Relaxed structures: CaMg2As2

In CaMg2As2, one As atom in 12 was replaced by Si, Se or Sn. All runs used one cell of 30 atoms, in which the atoms and the lattice relaxed.

Si substituting for As in CaMg2As2 (P-3m1), 1 in 12, spin-polarized, relaxed in PBEsol (VASP):
{"group": "P31m", "cell": {"a": 7.522, "c": 14.064}, "sites": [["As", "1a", 0, 0, 0.6242], ["As", "2b", "1/3", "2/3", 0.1239], ["As", "2b", "1/3", "2/3", 0.6231], ["As", "3c", 0, 0.3335, 0.3779], ["As", "3c", 0, 0.3342, 0.8767], ["Ca", "3c", 0, 0.6665, 0.0011], ["Ca", "3c", 0, 0.6679, 0.4997], ["Mg", "1a", 0, 0, 0.3146], ["Mg", "1a", 0, 0, 0.819], ["Mg", "2b", "1/3", "2/3", 0.3175], ["Mg", "2b", "1/3", "2/3", 0.8176], ["Mg", "3c", 0, 0.3293, 0.1817], ["Mg", "3c", 0, 0.3335, 0.6824], ["Si", "1a", 0, 0, 0.1197]]}

Se substituting for As in CaMg2As2 (P-3m1), 1 in 12, relaxed in PBEsol (VASP):
{"group": "P31m", "cell": {"a": 7.536, "c": 14.012}, "sites": [["As", "1a", 0, 0, 0.6225], ["As", "2b", "1/3", "2/3", 0.1225], ["As", "2b", "1/3", "2/3", 0.6232], ["As", "3c", 0, 0.3317, 0.8769], ["As", "3c", 0, 0.3329, 0.3755], ["Ca", "3c", 0, 0.6604, 0.9965], ["Ca", "3c", 0, 0.6659, 0.5008], ["Mg", "1a", 0, 0, 0.3246], ["Mg", "1a", 0, 0, 0.8162], ["Mg", "2b", "1/3", "2/3", 0.3188], ["Mg", "2b", "1/3", "2/3", 0.8169], ["Mg", "3c", 0, 0.3328, 0.6817], ["Mg", "3c", 0, 0.3426, 0.1841], ["Se", "1a", 0, 0, 0.1276]]}

Sn substituting for As in CaMg2As2 (P-3m1), 1 in 12, spin-polarized, relaxed in PBEsol (VASP):
{"group": "P31m", "cell": {"a": 7.562, "c": 14.158}, "sites": [["As", "1a", 0, 0, 0.6241], ["As", "2b", "1/3", "2/3", 0.1249], ["As", "2b", "1/3", "2/3", 0.6226], ["As", "3c", 0, 0.3336, 0.874], ["As", "3c", 0, 0.3347, 0.3797], ["Ca", "3c", 0, 0.6551, 0.9972], ["Ca", "3c", 0, 0.6679, 0.5009], ["Mg", "1a", 0, 0, 0.3194], ["Mg", "1a", 0, 0, 0.8188], ["Mg", "2b", "1/3", "2/3", 0.3203], ["Mg", "2b", "1/3", "2/3", 0.8148], ["Mg", "3c", 0, 0.3333, 0.6814], ["Mg", "3c", 0, 0.3421, 0.1858], ["Sn", "1a", 0, 0, 0.1155]]}
